Computed properties of Pb2Zn2Se3Te (Cm)

Pb2Zn2Se3Te was built from Cd2Zn2Se3Te (Cm; itself made from CdZnSe2 by substitution) by replacing Cd by Pb.

The geometry is from r2SCAN (our DFT code, 500 eV cutoff) under symmetry constraints. Single-point runs followed with the hybrid HSE06 (VASP). Values from PBEsol (our DFT code) follow a separate relaxation.

Computing times, on virtual CPUs of a shared Intel Xeon server
Method | k-points | One run
r2SCAN (our DFT code) | 7×7×4 | 4.2 min on 2 CPUs
PBEsol (our DFT code) | 7×7×4 | 2.7 min on 2 CPUs
r2SCAN+rVV10 (our DFT code) | 7×7×4 | 2.6 min on 2 CPUs
HSE06 (VASP) | 4×4×2 | not given
HSEsol (our DFT code) | 4×4×2 | 3.3 min on 2 CPUs
One run is the wall time to compute the 8-atom cell from scratch, at fixed geometry with those k-points, plus any analysis of its bands, orbitals and charges, which differs between methods. Semilocal runs correct the energies, forces and stresses of HSEsol (our DFT code) for a coarse k-mesh, and a single run's time leaves them out.

The cell's proportions changed by 41% as it relaxed. Spin-orbit coupling is left out of the properties listed below, though the crystal holds Pb and Te.

Monoclinic, Cm (No. 8), with a = 15.533 Å, b = 4.175 Å, c = 7.235 Å, β = 98.8°
Zn 2a (0.7506, 0, 0.796), 2a (0.2451, 0, 0.327)
Se 2a (0.3036, 0, 0.662), 2a (0.5888, 0, 0.756), 2a (0.0843, 0, 0.260)
Pb 2a (0.4812, 0, 0.393), 2a (0.9892, 0, 0.891)
Te 2a (0.8071, 0, 0.165)

Pb has 3 Se at 2.85 to 2.89 Å.

Property | r2SCAN | HSE06 | PBEsol
Band gap (eV) | 1.05 | 1.35 | 0.65
Formation energy (eV/atom) | −0.600 | n/a | −0.436
Volume per atom (Å³) | 28.98 | n/a | 27.97
Harmonic-mean hole mass (m_e) | 0.92 | n/a | n/a
Highest TO phonon at Γ (cm⁻¹) | 204 | n/a | 213

In r2SCAN the gap is indirect; the valence edge is mainly Se p and Te p. OptPBE-vdW in the program VASP disagrees on the harmonic-mean hole mass, giving 0.30 m_e.

At 0 K, r2SCAN finds no imaginary vibration at the zone centre.